Relaxed structures: V3P

One point defect at a time was put into V3P: C interstitial; H interstitial. The perfect cell has 32 atoms. Its lattice was held, and the atoms relaxed.

V3P (I-4), relaxed in r2SCAN+D3(BJ)-ATM:
{"group": "I-4", "cell": {"a": 9.274, "c": 4.688}, "sites": [["P", "8g", 0.024, 0.79, 0.7611], ["V", "8g", 0.0124, 0.8545, 0.2606], ["V", "8g", 0.0814, 0.4066, 0.4879], ["V", "8g", 0.1947, 0.2818, 0.0069]]}

A neutral C interstitial in V3P (I-4), 32-atom cell, relaxed in r2SCAN:
33
Lattice="-4.6533 4.6533 2.3513 4.6533 4.6533 2.3513 0 0 -9.4054" pbc="T T T"
V -0.073 1.341 -8.296
V 1.663 2.69 -7.057
V -0.84 3.897 -7.124
P -0.267 1.923 -5.931
P -2.691 4.817 -5.886
P 2.701 4.496 -5.803
C -1.134 7.337 -5.193
V -2.015 2.858 -4.672
V 0.804 3.706 -4.663
V -0.748 5.482 -4.681
V 2.073 6.465 -4.669
V -0.093 1.342 -3.573
V 0.101 7.925 -3.648
V 3.325 4.501 -3.485
V -3.284 4.795 -3.515
V 1.874 2.623 -2.391
V -0.817 3.895 -2.429
V 0.9 5.398 -2.437
V -1.767 6.673 -2.393
P 0.275 7.354 -1.277
P -0.132 1.976 -1.248
P -2.651 4.875 -1.166
P 2.745 4.425 -1.124
V -1.896 2.881 -0.005
V 0.809 3.807 0.037
V -0.719 5.54 0.035
V 2.081 6.499 0.015
V 0.159 7.949 1.074
V 3.402 4.543 1.211
V -3.238 4.795 1.161
V 0.943 5.385 2.242
V -1.736 6.707 2.373
P 0.464 7.359 3.345

A neutral C interstitial in V3P (I-4), 32-atom cell, relaxed in PBEsol:
33
Lattice="-4.624 4.624 2.3368 4.624 4.624 2.3368 0 0 -9.3471" pbc="T T T"
V -0.089 1.327 -8.252
V -0.845 3.874 -7.083
V 1.618 2.664 -7.039
P -0.281 1.906 -5.898
P 2.688 4.438 -5.783
P -2.668 4.812 -5.836
C -1.133 7.3 -5.106
V -0.732 5.452 -4.652
V -2.004 2.84 -4.642
V 0.8 3.671 -4.641
V 2.059 6.402 -4.648
V -0.095 1.33 -3.556
V 0.148 7.893 -3.613
V 3.303 4.459 -3.472
V -3.271 4.77 -3.491
V 1.87 2.6 -2.379
V -0.81 3.878 -2.421
V 0.897 5.36 -2.426
V -1.742 6.633 -2.397
P 0.274 7.305 -1.266
P -0.133 1.966 -1.247
P -2.631 4.849 -1.161
P 2.726 4.399 -1.118
V -1.891 2.865 -0.01
V 0.799 3.784 0.035
V -0.712 5.507 0.038
V 2.069 6.455 0.014
V 0.162 7.905 1.072
V 3.381 4.511 1.208
V -3.213 4.774 1.159
V 0.933 5.351 2.231
V -1.717 6.673 2.373
P 0.457 7.317 3.335

A neutral C interstitial in V3P (I-4), 32-atom cell, relaxed in r2SCAN+D3(BJ)-ATM:
33
Lattice="-4.6369 4.6369 2.3438 4.6369 4.6369 2.3438 0 0 -9.3754" pbc="T T T"
V -0.074 1.335 -8.271
V -0.839 3.883 -7.102
V 1.652 2.681 -7.038
P -0.267 1.915 -5.911
P -2.681 4.802 -5.864
P 2.693 4.479 -5.788
C -1.131 7.312 -5.169
V -2.008 2.844 -4.655
V -0.742 5.462 -4.667
V 2.065 6.441 -4.654
V 0.802 3.692 -4.649
V -0.091 1.338 -3.561
V 0.107 7.9 -3.633
V 3.313 4.484 -3.475
V -3.273 4.776 -3.503
V 1.872 2.613 -2.386
V -0.813 3.882 -2.423
V 0.897 5.378 -2.43
V -1.763 6.648 -2.391
P 0.271 7.327 -1.272
P -0.128 1.97 -1.245
P -2.641 4.854 -1.163
P 2.735 4.414 -1.121
V -1.889 2.866 -0.003
V 0.806 3.794 0.037
V -0.717 5.52 0.035
V 2.074 6.479 0.017
V 0.157 7.922 1.07
V 3.39 4.529 1.207
V -3.224 4.778 1.159
V 0.939 5.366 2.234
V -1.733 6.685 2.366
P 0.46 7.333 3.335

A neutral H interstitial in V3P (I-4), 32-atom cell, relaxed in r2SCAN:
33
Lattice="-4.6533 4.6533 2.3513 4.6533 4.6533 2.3513 0 0 -9.4054" pbc="T T T"
V -0.129 1.406 -8.272
V 1.799 2.672 -7.073
V -0.878 3.943 -7.096
P -0.233 2.004 -5.92
P 2.699 4.468 -5.807
P -2.712 4.931 -5.821
V -2.039 2.9 -4.678
V 2.022 6.515 -4.665
V 0.748 3.836 -4.636
V -0.769 5.574 -4.637
V -0.134 1.408 -3.566
V 0.108 8.005 -3.578
V 3.288 4.59 -3.463
V -3.311 4.819 -3.476
V 1.796 2.67 -2.371
V -0.877 3.949 -2.398
V 0.857 5.462 -2.4
V -1.835 6.732 -2.375
P 0.209 7.415 -1.256
P -0.239 2.003 -1.221
P 2.677 4.481 -1.113
P -2.729 4.918 -1.13
V -2.035 2.907 0.042
V -0.803 5.558 0.034
V 2.059 6.551 -0.002
V 0.732 3.825 0.057
H 0.549 6.306 0.916
V 0.09 8.019 1.131
V 3.289 4.588 1.232
V -3.312 4.82 1.231
V -1.847 6.747 2.339
V 0.868 5.434 2.368
P 0.208 7.406 3.487

A neutral H interstitial in V3P (I-4), 32-atom cell, relaxed in PBEsol:
33
Lattice="-4.624 4.624 2.3368 4.624 4.624 2.3368 0 0 -9.3471" pbc="T T T"
V -0.126 1.395 -8.22
V -0.871 3.919 -7.057
V 1.794 2.656 -7.031
P -0.221 1.993 -5.883
P 2.681 4.448 -5.772
P -2.693 4.891 -5.787
V -2.025 2.875 -4.649
V 0.743 3.815 -4.605
V -0.763 5.535 -4.606
V 2.008 6.479 -4.634
V 0.106 7.956 -3.552
V -0.132 1.397 -3.543
V -3.292 4.787 -3.457
V 3.269 4.565 -3.442
V 1.791 2.653 -2.357
V -0.868 3.926 -2.384
V 0.847 5.427 -2.388
V -1.829 6.69 -2.362
P -0.228 1.993 -1.211
P 0.197 7.365 -1.242
P 2.657 4.462 -1.108
P -2.71 4.878 -1.125
V -2.024 2.879 0.043
V -0.8 5.519 0.035
V 2.051 6.515 -0.004
V 0.726 3.805 0.061
H 0.546 6.272 0.909
V 0.088 7.974 1.128
V 3.271 4.562 1.221
V -3.295 4.787 1.222
V -1.84 6.704 2.322
V 0.858 5.396 2.354
P 0.197 7.357 3.467

A neutral H interstitial in V3P (I-4), 32-atom cell, relaxed in r2SCAN+D3(BJ)-ATM:
33
Lattice="-4.6369 4.6369 2.3438 4.6369 4.6369 2.3438 0 0 -9.3754" pbc="T T T"
V -0.127 1.401 -8.245
V 1.798 2.664 -7.052
V -0.874 3.929 -7.074
P -0.227 1.997 -5.901
P 2.689 4.457 -5.788
P -2.702 4.909 -5.803
V -2.031 2.885 -4.662
V 0.746 3.823 -4.621
V -0.767 5.553 -4.622
V 2.014 6.497 -4.648
V -0.131 1.403 -3.554
V 0.105 7.976 -3.566
V 3.276 4.577 -3.452
V -3.299 4.8 -3.466
V 1.795 2.661 -2.365
V -0.873 3.935 -2.39
V 0.853 5.443 -2.392
V -1.833 6.708 -2.37
P -0.233 1.997 -1.216
P 0.203 7.388 -1.25
P 2.667 4.471 -1.109
P -2.719 4.895 -1.128
V -2.027 2.891 0.043
V -0.801 5.537 0.034
V 2.052 6.532 0
V 0.73 3.813 0.058
H 0.546 6.283 0.912
V 0.087 7.99 1.128
V 3.277 4.575 1.227
V -3.301 4.8 1.227
V -1.844 6.722 2.329
V 0.864 5.415 2.361
P 0.202 7.379 3.476
